Relaxed structures: Hf3Zr2

Films of Hf3Zr2 with (001) faces were cut to different thicknesses. Each has the bulk's composition, and bare surfaces. Indices refer to the conventional cell of the ordered crystal (C2/m). On the hexagonal axes of the simpler crystal in which Zr and Hf aren't told apart, (001) is of the type {10-13}. The in-plane lattice was held at the bulk's, and all atoms relaxed.

Hf3Zr2 (C2/m), relaxed in PBE (Quantum ESPRESSO):
{"group": "C2/m", "cell": {"a": 19.589, "b": 3.223, "c": 7.542, "beta": 106.02}, "sites": [["Hf", "4i", 0.0836, 0.5, 0.0834], ["Hf", "4i", 0.1172, 0.5, 0.5181], ["Hf", "4i", 0.183, 0, 0.8839], ["Zr", "4i", 0.0165, 0, 0.7181], ["Zr", "4i", 0.2157, 0, 0.3151]]}

The (001) surface of Hf3Zr2 (C2/m), 7.2 Å film, relaxed in PBE (Quantum ESPRESSO):
10
Lattice="3.223 0 0 -1.6115 9.7943 0 0 0 19.9777" pbc="T T F"
Hf 1.611 0.417 7.045
Zr 1.611 7.697 7.806
Zr 1.611 4.325 7.913
Hf 0 1.929 9.029
Hf 0 6.12 9.969
Hf 0 9.303 10.009
Hf 1.611 3.699 10.949
Zr 0 1.304 12.065
Zr 1.611 7.726 12.171
Hf 0 5.211 12.932

The (001) surface of Hf3Zr2 (C2/m), 14.5 Å film, relaxed in PBE (Quantum ESPRESSO):
20
Lattice="3.223 0 0 -1.6115 9.7943 0 0 0 27.2184" pbc="T T F"
Hf 1.611 1.133 6.725
Zr 1.611 4.101 7.745
Zr 1.611 8.652 7.895
Hf 0 1.818 9.148
Hf 0 6.193 9.417
Hf 0 9.13 10.475
Hf 1.611 3.901 10.875
Zr 1.611 6.815 12.039
Zr 0 1.478 12.274
Hf 0 4.395 13.526
Hf 0 8.945 13.693
Zr 1.611 2.068 14.944
Zr 1.611 6.525 15.18
Hf 1.611 9.439 16.343
Hf 0 4.21 16.743
Hf 0 7.147 17.801
Hf 1.611 1.728 18.07
Zr 1.611 4.688 19.323
Zr 1.611 9.239 19.474
Hf 0 2.413 20.493

The (001) surface of Hf3Zr2 (C2/m), 21.7 Å film, relaxed in PBE (Quantum ESPRESSO):
30
Lattice="3.223 0 0 -1.6115 9.7943 0 0 0 34.459" pbc="T T F"
Hf 1.611 1.128 6.715
Zr 1.611 4.097 7.74
Zr 1.611 8.645 7.887
Hf 0 1.812 9.136
Hf 0 6.193 9.422
Hf 0 9.127 10.468
Hf 1.611 3.893 10.867
Zr 1.611 6.819 12.04
Zr 0 1.47 12.255
Hf 0 4.406 13.504
Hf 0 8.943 13.723
Zr 1.611 2.054 14.929
Zr 1.611 6.541 15.188
Hf 1.611 9.457 16.389
Hf 0 4.16 16.623
Hf 0 7.097 17.836
Hf 1.611 1.8 18.07
Zr 1.611 4.716 19.271
Zr 1.611 9.204 19.53
Hf 0 2.315 20.736
Hf 0 6.851 20.955
Zr 0 9.787 22.204
Zr 1.611 4.438 22.419
Hf 1.611 7.364 23.592
Hf 0 2.13 23.991
Hf 0 5.064 25.037
Hf 0 9.445 25.323
Zr 1.611 2.612 26.572
Zr 1.611 7.16 26.719
Hf 0 0.335 27.744
